Relaxed structures: AlBP2

A uniaxial stress strained AlBP2 along [001]. Positive strain is tensile. Indices refer to the conventional cell of the ordered crystal (Pmn21). The atoms and the rest of the lattice relaxed, so that the only stress is the imposed one.

AlBP2 (Pmn21), relaxed in LDA (VASP):
{"group": "Pmn2_1", "cell": {"a": 3.433, "b": 6.295, "c": 5.663}, "sites": [["Al", "2a", 0, 0.4195, 0.5032], ["B", "2a", 0, 0.0613, 0.0015], ["P", "2a", 0, 0.0653, 0.643], ["P", "2a", 0, 0.3582, 0.1023]]}

AlBP2 (Pmn21), +0.8% uniaxial strain along [001], relaxed in r2SCAN (VASP):
{"group": "Pmn2_1", "cell": {"a": 3.469, "b": 6.305, "c": 5.779}, "sites": [["Al", "2a", 0, 0.4178, 0.4997], ["B", "2a", 0, 0.0653, 0.0028], ["P", "2a", 0, 0.0652, 0.6437], ["P", "2a", 0, 0.3644, 0.1039]]}

AlBP2 (Pmn21), +0.8% uniaxial strain along [001], relaxed in PBEsol (Quantum ESPRESSO):
{"group": "Pmn2_1", "cell": {"a": 3.449, "b": 6.311, "c": 5.734}, "sites": [["Al", "2a", 0, 0.4187, 0.5016], ["B", "2a", 0, 0.0621, 0.0019], ["P", "2a", 0, 0.065, 0.6437], ["P", "2a", 0, 0.3596, 0.1028]]}

AlBP2 (Pmn21), +0.8% uniaxial strain along [001], relaxed in LDA (VASP):
{"group": "Pmn2_1", "cell": {"a": 3.432, "b": 6.283, "c": 5.709}, "sites": [["Al", "2a", 0, 0.4188, 0.5015], ["B", "2a", 0, 0.0619, 0.0019], ["P", "2a", 0, 0.065, 0.6438], ["P", "2a", 0, 0.3593, 0.1027]]}

AlBP2 (Pmn21), +1.6% uniaxial strain along [001], relaxed in r2SCAN (VASP):
{"group": "Pmn2_1", "cell": {"a": 3.468, "b": 6.295, "c": 5.825}, "sites": [["Al", "2a", 0, 0.4172, 0.4982], ["B", "2a", 0, 0.0659, 0.0033], ["P", "2a", 0, 0.065, 0.6442], ["P", "2a", 0, 0.3654, 0.1043]]}

AlBP2 (Pmn21), +1.6% uniaxial strain along [001], relaxed in PBEsol (Quantum ESPRESSO):
{"group": "Pmn2_1", "cell": {"a": 3.448, "b": 6.3, "c": 5.779}, "sites": [["Al", "2a", 0, 0.418, 0.5001], ["B", "2a", 0, 0.0627, 0.0023], ["P", "2a", 0, 0.0647, 0.6445], ["P", "2a", 0, 0.3607, 0.1032]]}

AlBP2 (Pmn21), +1.6% uniaxial strain along [001], relaxed in LDA (VASP):
{"group": "Pmn2_1", "cell": {"a": 3.431, "b": 6.272, "c": 5.754}, "sites": [["Al", "2a", 0, 0.4181, 0.4999], ["B", "2a", 0, 0.0625, 0.0023], ["P", "2a", 0, 0.0648, 0.6446], ["P", "2a", 0, 0.3603, 0.1032]]}

AlBP2 (Pmn21), +2.4% uniaxial strain along [001], relaxed in r2SCAN (VASP):
{"group": "Pmn2_1", "cell": {"a": 3.467, "b": 6.285, "c": 5.871}, "sites": [["Al", "2a", 0, 0.4167, 0.4968], ["B", "2a", 0, 0.0664, 0.0039], ["P", "2a", 0, 0.0649, 0.6447], ["P", "2a", 0, 0.3664, 0.1046]]}

AlBP2 (Pmn21), +2.4% uniaxial strain along [001], relaxed in PBEsol (Quantum ESPRESSO):
{"group": "Pmn2_1", "cell": {"a": 3.446, "b": 6.289, "c": 5.825}, "sites": [["Al", "2a", 0, 0.4173, 0.4985], ["B", "2a", 0, 0.0633, 0.0027], ["P", "2a", 0, 0.0645, 0.6451], ["P", "2a", 0, 0.3617, 0.1036]]}

AlBP2 (Pmn21), +2.4% uniaxial strain along [001], relaxed in LDA (VASP):
{"group": "Pmn2_1", "cell": {"a": 3.429, "b": 6.261, "c": 5.799}, "sites": [["Al", "2a", 0, 0.4174, 0.4984], ["B", "2a", 0, 0.0631, 0.0028], ["P", "2a", 0, 0.0646, 0.6453], ["P", "2a", 0, 0.3614, 0.1035]]}

AlBP2 (Pmn21), +2.4% uniaxial strain along [001], other dimensions held, relaxed in r2SCAN (VASP):
{"group": "Pmn2_1", "cell": {"a": 3.47, "b": 6.316, "c": 5.871}, "sites": [["Al", "2a", 0, 0.4167, 0.4971], ["B", "2a", 0, 0.0667, 0.0039], ["P", "2a", 0, 0.0649, 0.6444], ["P", "2a", 0, 0.3662, 0.1045]]}

AlBP2 (Pmn21), +2.4% uniaxial strain along [001], other dimensions held, relaxed in PBEsol (Quantum ESPRESSO):
{"group": "Pmn2_1", "cell": {"a": 3.45, "b": 6.323, "c": 5.825}, "sites": [["Al", "2a", 0, 0.4173, 0.4989], ["B", "2a", 0, 0.0638, 0.0028], ["P", "2a", 0, 0.0645, 0.6448], ["P", "2a", 0, 0.3617, 0.1034]]}

AlBP2 (Pmn21), +2.4% uniaxial strain along [001], other dimensions held, relaxed in LDA (VASP):
{"group": "Pmn2_1", "cell": {"a": 3.433, "b": 6.295, "c": 5.799}, "sites": [["Al", "2a", 0, 0.4174, 0.4988], ["B", "2a", 0, 0.0636, 0.0029], ["P", "2a", 0, 0.0645, 0.6449], ["P", "2a", 0, 0.3613, 0.1034]]}
